Relaxed structures: Ag2In

In Ag2In, every In atom was replaced by Al, Sn or Au. Each began in the structure of Ag2In, and the atoms and the lattice relaxed within its symmetry.

Ag2In (Cmcm), relaxed in r2SCAN-L (VASP):
{"group": "Cmcm", "cell": {"a": 9.057, "b": 5.277, "c": 4.872}, "sites": [["Ag", "8g", 0.1709, 0.172, 0.25], ["In", "4c", 0, 0.3126, 0.75]]}

Ag2In (Cmcm), relaxed in r2SCAN+rVV10 (our DFT code):
{"group": "Cmcm", "cell": {"a": 8.903, "b": 5.191, "c": 4.808}, "sites": [["Ag", "8g", 0.1702, 0.1724, 0.25], ["In", "4c", 0, 0.3138, 0.75]]}

Ag2In (Cmcm), relaxed in HSE06 (our DFT code):
{"group": "Cmcm", "cell": {"a": 9.059, "b": 5.253, "c": 4.858}, "sites": [["Ag", "8g", 0.1706, 0.1738, 0.25], ["In", "4c", 0, 0.3104, 0.75]]}

Ag2Al (Cmcm), relaxed in r2SCAN (our DFT code):
{"group": "Cmcm", "cell": {"a": 8.704, "b": 4.925, "c": 4.603}, "sites": [["Ag", "8g", 0.1616, 0.1847, 0.75], ["Al", "4c", 0, 0.3223, 0.25]]}

Ag2Al (Cmcm), relaxed in PBEsol (our DFT code):
{"group": "Cmcm", "cell": {"a": 8.643, "b": 4.868, "c": 4.581}, "sites": [["Ag", "8g", 0.1616, 0.187, 0.75], ["Al", "4c", 0, 0.316, 0.25]]}

Ag2Al (Cmcm), relaxed in r2SCAN+rVV10 (our DFT code):
{"group": "Cmcm", "cell": {"a": 8.675, "b": 4.891, "c": 4.586}, "sites": [["Ag", "8g", 0.1616, 0.185, 0.75], ["Al", "4c", 0, 0.3211, 0.25]]}

Ag2Sn (Cmcm), relaxed in r2SCAN (our DFT code):
{"group": "Cmcm", "cell": {"a": 8.894, "b": 5.677, "c": 4.784}, "sites": [["Ag", "8g", 0.1754, 0.1588, 0.25], ["Sn", "4c", 0, 0.2878, 0.75]]}

Ag2Sn (Cmcm), relaxed in PBEsol (our DFT code) (doubtful: it relaxed to a cell whose proportions differ from the given one's by over 8%):
{"group": "Cmcm", "cell": {"a": 8.825, "b": 5.317, "c": 4.888}, "sites": [["Ag", "8g", 0.1724, 0.1723, 0.25], ["Sn", "4c", 0, 0.2995, 0.75]]}

Ag2Sn (Cmcm), relaxed in r2SCAN+rVV10 (our DFT code):
{"group": "Cmcm", "cell": {"a": 8.903, "b": 5.439, "c": 4.831}, "sites": [["Ag", "8g", 0.1741, 0.1638, 0.25], ["Sn", "4c", 0, 0.2998, 0.75]]}

Ag2Sn (Cmcm), relaxed in HSE06 (our DFT code):
{"group": "Cmcm", "cell": {"a": 8.921, "b": 5.7, "c": 4.81}, "sites": [["Ag", "8g", 0.1751, 0.1604, 0.25], ["Sn", "4c", 0, 0.2871, 0.75]]}

Ag2Au (Cmcm), relaxed in r2SCAN (our DFT code):
{"group": "Cmcm", "cell": {"a": 8.686, "b": 5.029, "c": 4.78}, "sites": [["Ag", "8g", 0.1663, 0.1656, 0.25], ["Au", "4c", 0, 0.3341, 0.75]]}

Ag2Au (Cmcm), relaxed in PBEsol (our DFT code):
{"group": "Cmcm", "cell": {"a": 8.587, "b": 4.967, "c": 4.721}, "sites": [["Ag", "8g", 0.1663, 0.1657, 0.25], ["Au", "4c", 0, 0.3345, 0.75]]}

Ag2Au (Cmcm), relaxed in r2SCAN-L (VASP):
{"group": "Cmcm", "cell": {"a": 8.761, "b": 5.074, "c": 4.821}, "sites": [["Ag", "8g", 0.1664, 0.166, 0.25], ["Au", "4c", 0, 0.333, 0.75]]}

Ag2Au (Cmcm), relaxed in r2SCAN+rVV10 (our DFT code):
{"group": "Cmcm", "cell": {"a": 8.635, "b": 4.997, "c": 4.744}, "sites": [["Ag", "8g", 0.1664, 0.1657, 0.25], ["Au", "4c", 0, 0.3339, 0.75]]}

Ag2Au (Cmcm), relaxed in HSE06 (our DFT code):
{"group": "Cmcm", "cell": {"a": 8.715, "b": 5.062, "c": 4.809}, "sites": [["Ag", "8g", 0.1658, 0.1649, 0.25], ["Au", "4c", 0, 0.3367, 0.75]]}

Ag2Au (Cmcm), held on the lattice of Ag2In, relaxed in r2SCAN (our DFT code):
{"group": "Cmcm", "cell": {"a": 8.961, "b": 5.242, "c": 4.831}, "sites": [["Ag", "8g", 0.1654, 0.166, 0.25], ["Au", "4c", 0, 0.3353, 0.75]]}

Ag2Au (Cmcm), held on the lattice of Ag2In, relaxed in PBEsol (our DFT code):
{"group": "Cmcm", "cell": {"a": 8.862, "b": 5.165, "c": 4.795}, "sites": [["Ag", "8g", 0.1655, 0.1658, 0.25], ["Au", "4c", 0, 0.3362, 0.75]]}

Ag2Au (Cmcm), held on the lattice of Ag2In, relaxed in r2SCAN+rVV10 (our DFT code):
{"group": "Cmcm", "cell": {"a": 8.906, "b": 5.19, "c": 4.807}, "sites": [["Ag", "8g", 0.1656, 0.166, 0.25], ["Au", "4c", 0, 0.3349, 0.75]]}

Ag2Au (Cmcm), held on the lattice of Ag2In, relaxed in HSE06 (our DFT code):
{"group": "Cmcm", "cell": {"a": 9.059, "b": 5.253, "c": 4.858}, "sites": [["Ag", "8g", 0.1645, 0.1664, 0.25], ["Au", "4c", 0, 0.3375, 0.75]]}
